Relaxed structures: NiTe

Sheets with different numbers of (0001) layers were taken from layered NiTe, stacked as in the bulk. Each sheet stands free in vacuum, and its atoms and in-plane lattice relaxed.

NiTe (R3m), relaxed in r2SCAN+D3(BJ):
{"group": "R3m", "cell": {"a": 3.809, "c": 19.767}, "sites": [["Ni", "3a", 0, 0, 0.3955], ["Ni", "3a", 0, 0, 0], ["Te", "3a", 0, 0, 0.1255], ["Te", "3a", 0, 0, 0.6153]]}

NiTe (R3m), relaxed in rVV10:
{"group": "R3m", "cell": {"a": 3.882, "c": 20.178}, "sites": [["Ni", "3a", 0, 0, 0.6041], ["Ni", "3a", 0, 0, 0.9998], ["Te", "3a", 0, 0, 0.3858], ["Te", "3a", 0, 0, 0.8741]]}

A sheet of NiTe (R3m), 1 layer, relaxed in r2SCAN+D3(BJ):
4
Lattice="3.7635 0 0 -1.8818 3.2593 0 0 0 16.6085" pbc="T T F"
Te 1.882 1.086 6.481
Ni 0 0 7.59
Ni 0 2.173 8.843
Te 0 0 10.097

A sheet of NiTe (R3m), 1 layer, relaxed in rVV10:
4
Lattice="3.8347 0 0 -1.9173 3.3209 0 0 0 16.6085" pbc="T T F"
Te 1.917 1.107 6.434
Ni 0 0 7.577
Ni 0 2.214 8.864
Te 0 0 10.135

A sheet of NiTe (R3m), 2 layers, relaxed in r2SCAN+D3(BJ):
8
Lattice="3.7796 0 0 -1.8898 3.2732 0 0 0 23.3556" pbc="T T F"
Te 1.89 1.091 6.552
Ni 0 0 7.617
Ni 0 2.182 8.859
Te 0 0 10.123
Te 0 2.182 13.22
Ni 1.89 1.091 14.301
Ni 0 0 15.546
Te 1.89 1.091 16.792

A sheet of NiTe (R3m), 2 layers, relaxed in rVV10:
8
Lattice="3.8518 0 0 -1.9259 3.3357 0 0 0 23.3556" pbc="T T F"
Te 1.926 1.112 6.439
Ni 0 0 7.537
Ni 0 2.224 8.808
Te 0 0 10.1
Te 0 2.224 13.232
Ni 1.926 1.112 14.357
Ni 0 0 15.638
Te 1.926 1.112 16.899

A sheet of NiTe (R3m), 3 layers, relaxed in r2SCAN+D3(BJ):
12
Lattice="3.7848 0 0 -1.8924 3.2777 0 0 0 30.1028" pbc="T T F"
Te 1.892 1.093 6.609
Ni 0 0 7.672
Ni 0 2.185 8.914
Te 0 0 10.174
Te 0 2.185 13.276
Ni 1.892 1.093 14.324
Ni 0 0 15.553
Te 1.892 1.093 16.816
Te 0 0 19.924
Ni 0 2.185 21
Ni 1.892 1.093 22.243
Te 0 2.185 23.491

A sheet of NiTe (R3m), 3 layers, relaxed in rVV10:
12
Lattice="3.8571 0 0 -1.9286 3.3404 0 0 0 30.1028" pbc="T T F"
Te 1.929 1.113 6.424
Ni 0 0 7.519
Ni 0 2.227 8.792
Te 0 0 10.078
Te 0 2.227 13.225
Ni 1.929 1.113 14.317
Ni 0 0 15.578
Te 1.929 1.113 16.867
Te 0 0 20.004
Ni 0 2.227 21.124
Ni 1.929 1.113 22.402
Te 0 2.227 23.665
